Computed properties of Nb4Co7Cu (P2/m)

The starting structure is that of NbCo2 (Fd-3m), with 1/8 of the Co replaced by Cu in one ordered arrangement.

PBE: plane-wave DFT (VASP), gave the structure
SevenNet-0: machine-learned potential, relaxed for itself

Computing times, on virtual CPUs of a shared server
Method | k-points | One run
PBE (VASP) | 7×7×5 | 2.9 min on 8 CPUs
r2SCAN (VASP) | 7×7×5 | 7.1 min on 12 CPUs
SevenNet-0 | n/a | under 1 s on 1 CPU
One run is the wall time to compute the 12-atom cell from scratch, at fixed geometry with those k-points, plus any analysis of its bands, orbitals and charges, which differs between methods.

The density of states is a broadened average over interpolated bands, and can be 20% or more from the value at the Fermi level itself. The properties listed below are for a state with no moment on Co.

Property | PBE | SevenNet-0
Formation energy (eV/atom) | −0.117 | −0.123
Volume per atom (Å³) | 12.80 | 12.89
Bulk modulus (GPa) | n/a | 201
Density of states within 0.4 eV of E_F (states/eV per atom) | 1.53 | n/a

It has no band gap in PBE, and the states at the Fermi level are mainly Co d and Nb d.

At 0 K, SevenNet-0 finds no imaginary vibration in a supercell of 48 atoms.

The crystal is monoclinic (P2/m). Its primitive cell in POSCAR format:
Nb4Co7Cu
1.0
0.0576 0 4.7501
0 -4.7929 0
6.7456 0 0.0002
Co Cu Nb
7 1 4
Direct
0.7545 0.7515 0.2481
0.7545 0.2485 0.2481
0.5 0 0
0 0 0
0.2455 0.2485 0.7519
0.2455 0.7515 0.7519
0 0.5 0.5
0.5 0.5 0.5
0.7521 0 0.6301
0.7526 0.5 0.878
0.2474 0.5 0.122
0.2479 0 0.3699